Crystal record: NiRu3Al4 (Im-3m)

NiRu3Al4 was modelled from RuAl (Pm-3m) by replacing 25% of the Ru by Ni in an ordered pattern.

Method
We optimised the atoms and lattice with plane-wave PBEsol, keeping the symmetry. For comparison we relaxed it with the machine-learned potential PET-OMat-S and r2SCAN.

Computing times, on virtual CPUs of a shared Intel Xeon (Granite Rapids) server
Method | k-points | One run
PBEsol | 8×8×8 | 18 s on 1 CPU
r2SCAN | 8×8×8 | 19 s on 1 CPU
PET-OMat-S | n/a | under 1 s on 1 CPU
One run is the wall time to compute the 8-atom cell from scratch, at fixed geometry with those k-points, plus any analysis of its bands, orbitals and charges, which differs between methods.

The density of states is a broadened average over interpolated bands, and can be 20% or more from the value at the Fermi level itself. The orbitals' densities at the program's own Fermi level add up to more than the PBEsol density of states. Two such values in three are over 10% too low, and some by half. The properties listed below are for a state with no moment on Ni.

Structure
The crystal is cubic (Im-3m). Its primitive cell in JSON:
{"lattice_angstrom": [[2.9503, -2.9503, -2.9503], [-2.9503, -2.9503, -2.9503], [2.9503, 2.9503, -2.9503]], "species": ["Al", "Al", "Al", "Al", "Ni", "Ru", "Ru", "Ru"], "fractional": [[0.0, 0.0, 0.0], [0.0, 0.5, 0.5], [0.5, 0.0, 0.5], [0.5, 0.5, 0.0], [0.0, 0.5, 0.0], [0.0, 0.0, 0.5], [0.5, 0.5, 0.5], [0.5, 0.0, 0.0]]}

Properties
Formation energy (eV/atom): PBEsol gives −0.681, PET-OMat-S gives −0.686, r2SCAN gives −0.758
Volume per atom (Å³): PBEsol gives 12.84, PET-OMat-S gives 13.18, r2SCAN gives 12.90
Bulk modulus (GPa): PBEsol gives 208, PET-OMat-S gives 188, r2SCAN gives 211
Density of states within 0.4 eV of E_F (states/eV per atom): PBEsol gives 0.53, r2SCAN gives 0.49

It has no band gap in PBEsol, and the states at the Fermi level are mainly Ru d.

Stability
At 0 K, PBEsol finds no imaginary vibration at the zone centre. Its PBEsol energy of mixing from RuAl and NiAl in the Pm-3m structure is −40 meV/atom.